Computed properties of V2MnSn3Si3 (C2)

V2MnSn3Si3 was derived from V2MnSi6 (C222) by replacing 50% of the Si by Sn in an ordered pattern.

We optimised the atoms and lattice with plane-wave PBEsol in GPAW, keeping the symmetry. For comparison we relaxed it with the machine-learned potential PET-OMat-S.

Computing times, on virtual CPUs of a shared Intel Xeon server
Method | k-points | One run
PBEsol (GPAW) | 8×8×5 | 3.8 min on 8 CPUs
r2SCAN (VASP) | 8×8×5 | not given
PET-OMat-S | n/a | under 1 s on 1 CPU
PBEsol+DMFT (w2dynamics) | 8×8×6 | not given
One run is the wall time to compute the 9-atom cell from scratch, at fixed geometry with those k-points, plus any analysis of its bands, orbitals and charges, which differs between methods. DMFT's k-points and times are for primitive cells, which can have fewer atoms, and one run covers its bands and all the iterations of its loop.

The formation energy's elemental references include antiferromagnetic fcc Mn. The density of states is a broadened average over interpolated bands, and can be 20% or more from the value at the Fermi level itself. The spins were started parallel, and another order may lie lower.

data_V2MnSn3Si3
_symmetry_space_group_name_H-M 'C2'
_symmetry_Int_Tables_number 5
_cell_length_a 4.841
_cell_length_b 8.446
_cell_length_c 6.836
_cell_angle_alpha 90
_cell_angle_beta 90.42
_cell_angle_gamma 90
loop_
_atom_site_label
_atom_site_fract_x
_atom_site_fract_y
_atom_site_fract_z
Sn1 0 0.3376 0
Si1 0 0.6792 0
Si2 0.2575 0.412 0.3358
Sn2 0.2493 0.0821 0.3301
V1 0.262 0.2524 0.6707
Mn1 0 0.9902 0

At 0 K, PET-OMat-S finds no imaginary vibration in a supercell of 72 atoms.

Property | Method and value
Formation energy (eV/atom) | PBEsol gives −0.015, PET-OMat-S gives 0.113
Spin moment per atom (μB) | PBEsol gives 0.11
Volume per atom (Å³) | PBEsol gives 15.53, PET-OMat-S gives 16.12
Bulk modulus (GPa) | PET-OMat-S gives 116
Density of states within 0.4 eV of E_F (states/eV per atom) | PBEsol gives 0.51

It has no band gap in PBEsol, and the states at the Fermi level are mainly V d and Mn d. OFR2 in the program VASP has no result, as it failed a test of convergence. Dynamical mean-field theory (PBEsol+DMFT in w2dynamics; U = 6 eV and J = 0.76 eV on Mn d; U = 4.9 eV and J = 0.64 eV on V d) describes the paramagnet at 600 K. Such results depend on U and J. The paramagnet is a metal whose quasiparticles are damped, so its mass enhancement is rough. It has a mass enhancement of 1.8 and unscreened d moments of up to 1.1 μB.